Relaxed structures: Sn5Si3

In Sn5Si3, every Si atom was replaced by C or Ge. Each began in the structure of Sn5Si3, and the atoms and the lattice relaxed within its symmetry.

Sn5C3 (Cm), relaxed in PBEsol (VASP):
{"group": "Cm", "cell": {"a": 14.545, "b": 3.601, "c": 6.828, "beta": 116.48}, "sites": [["C", "2a", 0.2021, 0, 0.5374], ["C", "2a", 0.2322, 0.5, 0.0754], ["C", "2a", 0.4717, 0, 0.1232], ["Sn", "2a", 0.0321, 0, 0.3257], ["Sn", "2a", 0.0645, 0.5, 0.9431], ["Sn", "2a", 0.2532, 0.5, 0.4292], ["Sn", "2a", 0.2855, 0, 0.9466], ["Sn", "2a", 0.4586, 0.5, 0.6194]]}

Sn5C3 (Cm), relaxed in optB88-vdW (CP2K):
{"group": "Cm", "cell": {"a": 14.635, "b": 3.69, "c": 7.091, "beta": 115.25}, "sites": [["C", "2a", 0.1991, 0, 0.5094], ["C", "2a", 0.2303, 0.5, 0.0791], ["C", "2a", 0.4741, 0, 0.1344], ["Sn", "2a", 0.0316, 0, 0.3286], ["Sn", "2a", 0.0619, 0.5, 0.9435], ["Sn", "2a", 0.2551, 0.5, 0.4238], ["Sn", "2a", 0.2865, 0, 0.9545], ["Sn", "2a", 0.4614, 0.5, 0.6266]]}

Sn5Ge3 (Cm), relaxed in r2SCAN (VASP):
{"group": "Cm", "cell": {"a": 16.371, "b": 4.396, "c": 7.62, "beta": 117.66}, "sites": [["Ge", "2a", 0.2146, 0, 0.5479], ["Ge", "2a", 0.2227, 0.5, 0.0558], ["Ge", "2a", 0.4688, 0, 0.1329], ["Sn", "2a", 0.0305, 0, 0.3539], ["Sn", "2a", 0.0391, 0.5, 0.8833], ["Sn", "2a", 0.2743, 0.5, 0.4433], ["Sn", "2a", 0.2822, 0, 0.9455], ["Sn", "2a", 0.4678, 0.5, 0.6375]]}

Sn5Ge3 (Cm), relaxed in PBEsol (VASP):
{"group": "Cm", "cell": {"a": 16.303, "b": 4.383, "c": 7.598, "beta": 117.69}, "sites": [["Ge", "2a", 0.2144, 0, 0.5479], ["Ge", "2a", 0.2235, 0.5, 0.0566], ["Ge", "2a", 0.4688, 0, 0.1323], ["Sn", "2a", 0.0299, 0, 0.3533], ["Sn", "2a", 0.0396, 0.5, 0.8836], ["Sn", "2a", 0.274, 0.5, 0.4436], ["Sn", "2a", 0.2821, 0, 0.9451], ["Sn", "2a", 0.4677, 0.5, 0.6377]]}

Sn5Ge3 (Cm), relaxed in optB88-vdW (CP2K):
{"group": "Cm", "cell": {"a": 16.728, "b": 4.491, "c": 7.78, "beta": 117.63}, "sites": [["Ge", "2a", 0.2149, 0, 0.5479], ["Ge", "2a", 0.2223, 0.5, 0.0557], ["Ge", "2a", 0.4689, 0, 0.1328], ["Sn", "2a", 0.0305, 0, 0.3547], ["Sn", "2a", 0.0384, 0.5, 0.8813], ["Sn", "2a", 0.275, 0.5, 0.4441], ["Sn", "2a", 0.282, 0, 0.9458], ["Sn", "2a", 0.468, 0.5, 0.6376]]}

Sn5Ge3 (Cm), held on the lattice of Sn5Si3, relaxed in r2SCAN (VASP):
{"group": "Cm", "cell": {"a": 16.139, "b": 4.329, "c": 7.508, "beta": 117.59}, "sites": [["Ge", "2a", 0.2141, 0, 0.5476], ["Ge", "2a", 0.2235, 0.5, 0.0562], ["Ge", "2a", 0.4686, 0, 0.1324], ["Sn", "2a", 0.03, 0, 0.3535], ["Sn", "2a", 0.04, 0.5, 0.8843], ["Sn", "2a", 0.274, 0.5, 0.4434], ["Sn", "2a", 0.2824, 0, 0.945], ["Sn", "2a", 0.4674, 0.5, 0.6377]]}

Sn5Ge3 (Cm), held on the lattice of Sn5Si3, relaxed in PBEsol (VASP):
{"group": "Cm", "cell": {"a": 16.058, "b": 4.317, "c": 7.485, "beta": 117.64}, "sites": [["Ge", "2a", 0.2134, 0, 0.5474], ["Ge", "2a", 0.2247, 0.5, 0.057], ["Ge", "2a", 0.4691, 0, 0.1319], ["Sn", "2a", 0.029, 0, 0.3532], ["Sn", "2a", 0.0409, 0.5, 0.8845], ["Sn", "2a", 0.2732, 0.5, 0.4433], ["Sn", "2a", 0.2828, 0, 0.9444], ["Sn", "2a", 0.4669, 0.5, 0.6383]]}

Sn5Ge3 (Cm), held on the lattice of Sn5Si3, relaxed in optB88-vdW (CP2K):
{"group": "Cm", "cell": {"a": 16.375, "b": 4.393, "c": 7.619, "beta": 117.58}, "sites": [["Ge", "2a", 0.214, 0, 0.5475], ["Ge", "2a", 0.2234, 0.5, 0.0566], ["Ge", "2a", 0.4688, 0, 0.132], ["Sn", "2a", 0.0297, 0, 0.3541], ["Sn", "2a", 0.0396, 0.5, 0.8823], ["Sn", "2a", 0.2746, 0.5, 0.4444], ["Sn", "2a", 0.2824, 0, 0.9451], ["Sn", "2a", 0.4676, 0.5, 0.638]]}
